Relaxed structures: Pt2Si

In Pt2Si, one Pt atom in 18 (4-fold site) was replaced by Ca or Re. All runs used one cell of 27 atoms, in which the atoms and the lattice relaxed.

Ca substituting for Pt (4-fold site) in Pt2Si (P31m), 1 in 18, relaxed in PBEsol (our DFT code):
27
Lattice="-7.1443 0 -3.7131 3.5923 5.1138 -3.7661 3.5923 -5.1138 -3.7661" pbc="T T T"
Si 0.349 0 -11.078
Pt 0.683 -1.442 -8.948
Pt 0.683 1.442 -8.948
Pt -1.844 -1.571 -7.508
Pt -1.844 1.571 -7.508
Pt 2.689 0 -7.417
Si 0.029 0 -7.094
Pt 5.3 0 -6.159
Si -0.742 -3.182 -6.09
Si -0.742 3.182 -6.09
Pt 1.061 -1.713 -5.652
Si 3.567 -1.565 -5.717
Si 3.567 1.565 -5.717
Pt 1.061 1.713 -5.652
Si -3.567 -1.46 -5.608
Si -3.567 1.46 -5.608
Pt -1.692 0 -5.23
Pt 2.724 0 -3.895
Pt -0.847 -2.266 -3.786
Si 0.325 0 -3.803
Pt -0.847 2.266 -3.786
Pt 2.776 -2.921 -3.736
Pt -4.411 0 -3.749
Pt 2.776 2.921 -3.736
Pt 1.117 -1.435 -1.881
Pt 1.117 1.435 -1.881
Ca -2.029 0 -1.822

Ca substituting for Pt (4-fold site) in Pt2Si (P31m), 1 in 18, relaxed in r2SCAN (VASP):
27
Lattice="-7.1027 0 -3.7521 3.6008 5.1236 -3.8623 3.6008 -5.1236 -3.8623" pbc="T T T"
Si 0.443 0 -11.284
Pt 0.733 -1.45 -9.138
Pt 0.733 1.45 -9.138
Pt -1.771 -1.559 -7.664
Pt -1.771 1.559 -7.664
Pt 2.647 0 -7.451
Si 0.11 0 -7.247
Pt 5.302 0 -6.327
Si -0.743 -3.206 -6.239
Si -0.743 3.206 -6.239
Si 3.573 -1.582 -5.831
Si -3.504 -1.461 -5.754
Si -3.504 1.461 -5.754
Si 3.573 1.582 -5.831
Pt 1.04 -1.756 -5.729
Pt 1.04 1.756 -5.729
Pt -1.636 0 -5.35
Pt 2.719 0 -4.001
Si 0.326 0 -3.864
Pt 2.834 -2.952 -3.847
Pt -0.856 -2.284 -3.83
Pt -4.353 0 -3.849
Pt -0.856 2.284 -3.83
Pt 2.834 2.952 -3.847
Pt 1.145 -1.446 -1.962
Pt 1.145 1.446 -1.962
Ca -2.025 0 -1.827

Ca substituting for Pt (4-fold site) in Pt2Si (P31m), 1 in 18, relaxed in HSE06 (our DFT code):
27
Lattice="-7.3386 0 -3.7244 3.6186 5.1314 -3.6403 3.6186 -5.1314 -3.6403" pbc="T T T"
Si 0.119 0 -10.833
Pt 0.603 -1.467 -8.769
Pt 0.603 1.467 -8.769
Pt 2.774 0 -7.479
Pt -1.963 -1.672 -7.274
Pt -1.963 1.672 -7.274
Si -0.23 0 -6.979
Si -0.752 -3.186 -5.869
Pt 5.25 0 -5.856
Si -0.752 3.186 -5.869
Pt 1.049 -1.631 -5.671
Pt 1.049 1.631 -5.671
Si 3.558 -1.587 -5.575
Si 3.558 1.587 -5.575
Si -3.792 -1.473 -5.49
Si -3.792 1.473 -5.49
Pt -1.979 0 -5.073
Si 0.351 0 -3.794
Pt 2.743 0 -3.816
Pt -0.777 -2.191 -3.72
Pt -0.777 2.191 -3.72
Pt 2.741 -2.934 -3.632
Pt -4.631 0 -3.593
Pt 2.741 2.934 -3.632
Ca -2.033 0 -1.861
Pt 1.136 -1.431 -1.779
Pt 1.136 1.431 -1.779

Re substituting for Pt (4-fold site) in Pt2Si (P31m), 1 in 18, relaxed in HSE06 (our DFT code):
27
Lattice="-6.2964 0 -3.6257 3.1508 5.702 -3.6295 3.1508 -5.702 -3.6295" pbc="T T T"
Si 0.076 0 -7.251
Pt 2.507 0 -7.291
Pt -1.21 -2.184 -7.247
Si 6.257 0 -7.245
Pt -1.21 2.184 -7.247
Pt -2.248 -4.135 -5.457
Si 0.088 -3.794 -5.528
Pt 0.905 -1.547 -5.461
Pt -1.741 0 -5.471
Pt 0.905 1.547 -5.461
Si 0.088 3.794 -5.528
Pt -2.248 4.135 -5.457
Si -3.124 -1.931 -5.445
Pt 4.634 0 -5.386
Si -3.124 1.931 -5.445
Si 3.197 -1.902 -5.345
Si 3.197 1.902 -5.345
Pt -1.3 -2.157 -3.675
Si -0.027 0 -3.656
Pt -1.3 2.157 -3.675
Pt 1.745 -3.565 -3.592
Pt -3.887 0 -3.618
Pt 2.386 0 -3.622
Pt 1.745 3.565 -3.592
Pt 0.833 -1.58 -1.781
Re -1.619 0 -1.831
Pt 0.833 1.58 -1.781
